Relaxed structures: Ba4MgAg2

One point defect at a time was put into Ba4MgAg2: Mg-on-Ag antisite; Ba vacancy (6-fold site). The perfect cell has 42 atoms. Its lattice was held, and the atoms relaxed.

Ba4MgAg2 (P63/mmc), relaxed in r2SCAN:
{"group": "P6_3/mmc", "cell": {"a": 6.03, "c": 17.849}, "sites": [["Ag", "4f", "1/3", "2/3", 0.5619], ["Ba", "2a", 0, 0, 0], ["Ba", "2d", "1/3", "2/3", 0.75], ["Ba", "4f", "1/3", "2/3", 0.1248], ["Mg", "2b", 0, 0, 0.25]]}

Ba4MgAg2 (P63/mmc), relaxed in PBEsol:
{"group": "P6_3/mmc", "cell": {"a": 5.883, "c": 17.478}, "sites": [["Ag", "4f", "1/3", "2/3", 0.5616], ["Ba", "2a", 0, 0, 0], ["Ba", "2d", "1/3", "2/3", 0.75], ["Ba", "4f", "1/3", "2/3", 0.1263], ["Mg", "2b", 0, 0, 0.25]]}

Ba4MgAg2 (P63/mmc), relaxed in r2SCAN+D3(BJ)-ATM:
{"group": "P6_3/mmc", "cell": {"a": 5.975, "c": 17.733}, "sites": [["Ag", "4f", "1/3", "2/3", 0.5617], ["Ba", "2a", 0, 0, 0], ["Ba", "2d", "1/3", "2/3", 0.75], ["Ba", "4f", "1/3", "2/3", 0.1253], ["Mg", "2b", 0, 0, 0.25]]}

A neutral Mg-on-Ag antisite in Ba4MgAg2 (P63/mmc), 42-atom cell, relaxed in r2SCAN (doubtful: the result may have an error that comes from the set-up or the analysis):
{"group": "P31m", "cell": {"a": 10.444, "c": 17.849}, "sites": [["Ag", "1a", 0, 0, 0.5567], ["Ag", "2b", "1/3", "2/3", 0.5601], ["Ag", "2b", "1/3", "2/3", 0.9371], ["Ag", "3c", 0, 0.3195, 0.0599], ["Ag", "3c", 0, 0.3332, 0.4373], ["Ba", "1a", 0, 0, 0.1327], ["Ba", "1a", 0, 0, 0.3743], ["Ba", "1a", 0, 0, 0.7394], ["Ba", "2b", "1/3", "2/3", 0.1256], ["Ba", "2b", "1/3", "2/3", 0.3744], ["Ba", "2b", "1/3", "2/3", 0.7477], ["Ba", "3c", 0, 0.3349, 0.6236], ["Ba", "3c", 0, 0.335, 0.2492], ["Ba", "3c", 0, 0.3383, 0.8739], ["Ba", "3c", 0, 0.6582, 0.0031], ["Ba", "3c", 0, 0.6669, 0.4976], ["Mg", "1a", 0, 0, 0.9386], ["Mg", "3c", 0, 0.6672, 0.2525], ["Mg", "3c", 0, 0.6697, 0.759]]}

A neutral Mg-on-Ag antisite in Ba4MgAg2 (P63/mmc), 42-atom cell, relaxed in PBEsol (doubtful: the result may have an error that comes from the set-up or the analysis):
{"group": "P31m", "cell": {"a": 10.19, "c": 17.478}, "sites": [["Ag", "1a", 0, 0, 0.5569], ["Ag", "2b", "1/3", "2/3", 0.5597], ["Ag", "2b", "1/3", "2/3", 0.9373], ["Ag", "3c", 0, 0.318, 0.059], ["Ag", "3c", 0, 0.3333, 0.4373], ["Ba", "1a", 0, 0, 0.1351], ["Ba", "1a", 0, 0, 0.3733], ["Ba", "1a", 0, 0, 0.7403], ["Ba", "2b", "1/3", "2/3", 0.127], ["Ba", "2b", "1/3", "2/3", 0.3729], ["Ba", "2b", "1/3", "2/3", 0.7475], ["Ba", "3c", 0, 0.3344, 0.6251], ["Ba", "3c", 0, 0.3347, 0.2485], ["Ba", "3c", 0, 0.3392, 0.8719], ["Ba", "3c", 0, 0.6556, 0.0033], ["Ba", "3c", 0, 0.6665, 0.4981], ["Mg", "1a", 0, 0, 0.9404], ["Mg", "3c", 0, 0.6672, 0.2528], ["Mg", "3c", 0, 0.6697, 0.7591]]}

A neutral Ba vacancy (6-fold site) in Ba4MgAg2 (P63/mmc), 42-atom cell, relaxed in r2SCAN:
{"group": "P-31m", "cell": {"a": 10.444, "c": 17.849}, "sites": [["Ag", "6k", 0, 0.33, 0.5598], ["Ag", "6k", 0, 0.3963, 0.9309], ["Ba", "1b", 0, 0, 0.5], ["Ba", "2c", "1/3", "2/3", 0], ["Ba", "2d", "1/3", "2/3", 0.5], ["Ba", "6k", 0, 0.2791, 0.1093], ["Ba", "6k", 0, 0.3334, 0.373], ["Ba", "6k", 0, 0.3444, 0.7469], ["Mg", "2e", 0, 0, 0.2739], ["Mg", "4h", "1/3", "2/3", 0.2112]]}

A neutral Ba vacancy (6-fold site) in Ba4MgAg2 (P63/mmc), 42-atom cell, relaxed in PBEsol:
{"group": "P-31m", "cell": {"a": 10.19, "c": 17.478}, "sites": [["Ag", "6k", 0, 0.3292, 0.5586], ["Ag", "6k", 0, 0.3985, 0.9297], ["Ba", "1b", 0, 0, 0.5], ["Ba", "2c", "1/3", "2/3", 0], ["Ba", "2d", "1/3", "2/3", 0.5], ["Ba", "6k", 0, 0.2752, 0.1088], ["Ba", "6k", 0, 0.3338, 0.3712], ["Ba", "6k", 0, 0.3454, 0.7458], ["Mg", "2e", 0, 0, 0.2755], ["Mg", "4h", "1/3", "2/3", 0.2066]]}

A neutral Ba vacancy (6-fold site) in Ba4MgAg2 (P63/mmc), 42-atom cell, relaxed in r2SCAN+D3(BJ)-ATM:
{"group": "P-31m", "cell": {"a": 10.35, "c": 17.733}, "sites": [["Ag", "6k", 0, 0.3292, 0.5592], ["Ag", "6k", 0, 0.3959, 0.9304], ["Ba", "1b", 0, 0, 0.5], ["Ba", "2c", "1/3", "2/3", 0], ["Ba", "2d", "1/3", "2/3", 0.5], ["Ba", "6k", 0, 0.2776, 0.1093], ["Ba", "6k", 0, 0.335, 0.3719], ["Ba", "6k", 0, 0.3438, 0.7465], ["Mg", "2e", 0, 0, 0.2747], ["Mg", "4h", "1/3", "2/3", 0.2112]]}
